Relaxed structures: ZrTiGe2Si2

Films of ZrTiGe2Si2 with (100) faces were cut to different thicknesses. Each has the bulk's composition, and bare surfaces. Indices refer to the conventional cell of the ordered crystal (C2). The in-plane lattice was held at the bulk's, and all atoms relaxed.

ZrTiGe2Si2 (C2), relaxed in PBE (VASP):
{"group": "C2", "cell": {"a": 5.074, "b": 8.686, "c": 5.132, "beta": 119.54}, "sites": [["Ge", "2a", 0, 0.1625, 0], ["Ge", "2b", 0, 0.5849, 0.5], ["Si", "2a", 0, 0.8429, 0], ["Si", "2b", 0, 0.9107, 0.5], ["Ti", "2a", 0, 0.4978, 0], ["Zr", "2b", 0, 0.2512, 0.5]]}

The (100) surface of ZrTiGe2Si2 (C2), 4.4 Å film, relaxed in PBE (VASP):
12
Lattice="8.6862 0 0 0 5.1315 0 0 0 15.2058" pbc="T T F"
Ge 2.57 1.299 5.594
Ge 8.11 3.894 5.81
Zr 2.133 3.772 6.753
Ti 0.11 1.088 6.924
Si 4.334 0.128 6.951
Si 6.63 2.417 7.081
Si 2.287 1.334 8.125
Ti 4.453 2.663 8.282
Si 8.677 3.623 8.255
Zr 6.476 5.11 8.453
Ge 3.767 4.988 9.395
Ge 6.913 2.451 9.612

The (100) surface of ZrTiGe2Si2 (C2), 6.6 Å film, relaxed in PBE (VASP):
18
Lattice="8.6862 0 0 0 5.1315 0 0 0 17.4116" pbc="T T F"
Ge 7.995 3.829 6.325
Ge 2.824 1.276 6.469
Zr 2.088 3.814 6.469
Si 4.877 4.028 6.609
Ti 8.664 1.231 6.665
Si 6.014 1.814 6.72
Si 1.441 2.501 8.706
Ti 4.304 2.501 8.706
Ge 7.508 2.501 8.706
Si 0.77 5.066 8.706
Ge 3.55 5.066 8.706
Zr 6.536 5.066 8.706
Si 6.014 3.187 10.692
Ti 8.664 3.77 10.747
Si 4.877 0.973 10.803
Zr 2.088 1.187 10.942
Ge 2.824 3.726 10.942
Ge 7.995 1.172 11.087

The (100) surface of ZrTiGe2Si2 (C2), 8.8 Å film, relaxed in PBE (VASP):
24
Lattice="8.6862 0 0 0 5.1315 0 0 0 19.6174" pbc="T T F"
Ge 8.042 3.854 6.379
Ge 2.729 1.278 6.494
Zr 2.083 3.806 6.513
Si 4.827 4.026 6.474
Ti 8.658 1.246 6.747
Si 6.141 2.036 6.704
Zr 6.472 5.084 8.529
Ge 3.588 5.114 8.584
Si 1.394 2.407 8.742
Ti 4.344 2.493 8.659
Si 0.767 4.958 8.75
Ge 7.415 2.536 8.862
Ge 3.072 3.715 10.755
Si 5.11 1.293 10.868
Si 5.737 3.844 10.876
Ge 7.931 1.138 11.033
Ti 0.001 3.758 10.959
Zr 2.129 1.167 11.089
Si 1.798 4.215 12.913
Ti 4.315 5.005 12.87
Si 0.484 2.225 13.144
Zr 6.426 2.445 13.104
Ge 7.072 4.974 13.123
Ge 3.699 2.398 13.238
